Relaxed structures: Na6SiWO8

Biaxial strain was applied to Na6SiWO8 in the (100) plane. Positive strain is tensile. Indices refer to the conventional cell of the ordered crystal (P2). The atoms and the rest of the lattice relaxed, so that the only stress is the imposed one.

Na6SiWO8 (P2), -1% biaxial strain in the (100) plane, relaxed in PBEsol:
{"group": "P2", "cell": {"a": 5.294, "b": 6.561, "c": 5.563, "beta": 107.04}, "sites": [["Na", "1a", 0, 0.6332, 0], ["Na", "1b", 0, 0.3887, 0.5], ["Na", "1b", 0, 0.8705, 0.5], ["Na", "1c", 0.5, 0.3686, 0], ["Na", "1d", 0.5, 0.1065, 0.5], ["Na", "1d", 0.5, 0.6036, 0.5], ["O", "2e", 0.1876, 0.1226, 0.7629], ["O", "2e", 0.2178, 0.336, 0.2114], ["O", "2e", 0.2893, 0.9104, 0.1565], ["O", "2e", 0.299, 0.6654, 0.7827], ["Si", "1c", 0.5, 0.8108, 0], ["W", "1a", 0, 0.1494, 0]]}

Na6SiWO8 (P2), -0.5% biaxial strain in the (100) plane, relaxed in PBEsol:
{"group": "P2", "cell": {"a": 5.284, "b": 6.594, "c": 5.591, "beta": 107.17}, "sites": [["Na", "1a", 0, 0.6329, 0], ["Na", "1b", 0, 0.3865, 0.5], ["Na", "1b", 0, 0.871, 0.5], ["Na", "1c", 0.5, 0.3699, 0], ["Na", "1d", 0.5, 0.1061, 0.5], ["Na", "1d", 0.5, 0.6042, 0.5], ["O", "2e", 0.187, 0.1223, 0.7635], ["O", "2e", 0.2183, 0.3351, 0.2109], ["O", "2e", 0.2894, 0.9109, 0.1553], ["O", "2e", 0.2991, 0.6662, 0.783], ["Si", "1c", 0.5, 0.8112, 0], ["W", "1a", 0, 0.1491, 0]]}

Na6SiWO8 (P2), +0.5% biaxial strain in the (100) plane, relaxed in PBEsol:
{"group": "P2", "cell": {"a": 5.264, "b": 6.66, "c": 5.647, "beta": 107.41}, "sites": [["Na", "1a", 0, 0.6322, 0], ["Na", "1b", 0, 0.3819, 0.5], ["Na", "1b", 0, 0.872, 0.5], ["Na", "1c", 0.5, 0.3725, 0], ["Na", "1d", 0.5, 0.1055, 0.5], ["Na", "1d", 0.5, 0.6057, 0.5], ["O", "2e", 0.1855, 0.1217, 0.7646], ["O", "2e", 0.2193, 0.3334, 0.2099], ["O", "2e", 0.2896, 0.9119, 0.1532], ["O", "2e", 0.2994, 0.6678, 0.7836], ["Si", "1c", 0.5, 0.8121, 0], ["W", "1a", 0, 0.1486, 0]]}

Na6SiWO8 (P2), +1% biaxial strain in the (100) plane, relaxed in PBEsol:
{"group": "P2", "cell": {"a": 5.254, "b": 6.693, "c": 5.675, "beta": 107.54}, "sites": [["Na", "1a", 0, 0.6319, 0], ["Na", "1b", 0, 0.3796, 0.5], ["Na", "1b", 0, 0.8725, 0.5], ["Na", "1c", 0.5, 0.3738, 0], ["Na", "1d", 0.5, 0.1052, 0.5], ["Na", "1d", 0.5, 0.6066, 0.5], ["O", "2e", 0.1847, 0.1213, 0.7651], ["O", "2e", 0.2198, 0.3325, 0.2093], ["O", "2e", 0.2897, 0.9124, 0.1522], ["O", "2e", 0.2995, 0.6686, 0.7839], ["Si", "1c", 0.5, 0.8125, 0], ["W", "1a", 0, 0.1484, 0]]}

Na6SiWO8 (P2), +1% biaxial strain in the (100) plane, other dimensions held, relaxed in PBEsol:
{"group": "P2", "cell": {"a": 5.278, "b": 6.693, "c": 5.676, "beta": 107.45}, "sites": [["Na", "1a", 0, 0.6327, 0], ["Na", "1b", 0, 0.3796, 0.5], ["Na", "1b", 0, 0.8722, 0.5], ["Na", "1c", 0.5, 0.3727, 0], ["Na", "1d", 0.5, 0.105, 0.5], ["Na", "1d", 0.5, 0.607, 0.5], ["O", "2e", 0.1833, 0.1215, 0.7646], ["O", "2e", 0.2193, 0.3326, 0.2086], ["O", "2e", 0.2904, 0.9124, 0.1519], ["O", "2e", 0.3001, 0.6684, 0.7841], ["Si", "1c", 0.5, 0.812, 0], ["W", "1a", 0, 0.1488, 0]]}
